Monoclinic Ta2W3S5Se5 from first principles

The starting structure is that of WS2 (R3m), with 1/2 of the S replaced by Se and 2/5 of the W replaced by Ta in one ordered arrangement.

How was it computed?
We optimised the atoms and lattice with plane-wave PBE+D3(BJ), keeping the symmetry.

Computing times, on virtual CPUs of a shared Intel Xeon (Granite Rapids) server
Method | k-points | One run
PBE+D3(BJ) | 9×9×2 | 3 min on 4 CPUs
r2SCAN+SOC | 9×9×2 | 12 min on 6 CPUs
One run is the wall time to compute the 15-atom cell from scratch, at fixed geometry with those k-points, plus any analysis of its bands, orbitals and charges, which differs between methods.

The density of states is a broadened average over interpolated bands, and can be 20% or more from the value at the Fermi level itself. The formation energy's elemental references include the S8 molecule.

Where are the atoms?
data_Ta2W3S5Se5
_symmetry_space_group_name_H-M 'Cm'
_symmetry_Int_Tables_number 8
_cell_length_a 12.442
_cell_length_b 3.28
_cell_length_c 14.711
_cell_angle_alpha 90
_cell_angle_beta 107.05
_cell_angle_gamma 90
loop_
_atom_site_label
_atom_site_fract_x
_atom_site_fract_y
_atom_site_fract_z
S1 0.0478 0 0.8502
S2 0.2143 0 0.6869
S3 0.4555 0 0.6565
S4 0.8476 0 0.4562
S5 0.0143 0 0.2752
Se1 0.8016 0 0.8824
Se2 0.6025 0 0.4853
Se3 0.2677 0 0.2482
Se4 0.4081 0 0.0824
Se5 0.66 0 0.0468
Ta1 0.8031 0 0.6083
Ta2 0.1952 0 0.3936
W1 0.3992 0 0.8009
W2 0.6036 0 0.1997
W3 0.9987 0 0.9961

What does the calculation predict?
Property | PBE+D3(BJ)
Formation energy (eV/atom) | −0.857
Volume per atom (Å³) | 19.13
Density of states within 0.4 eV of E_F (states/eV per atom) | 0.29

It has no band gap in PBE+D3(BJ), and the states at the Fermi level are mainly Ta d and W d.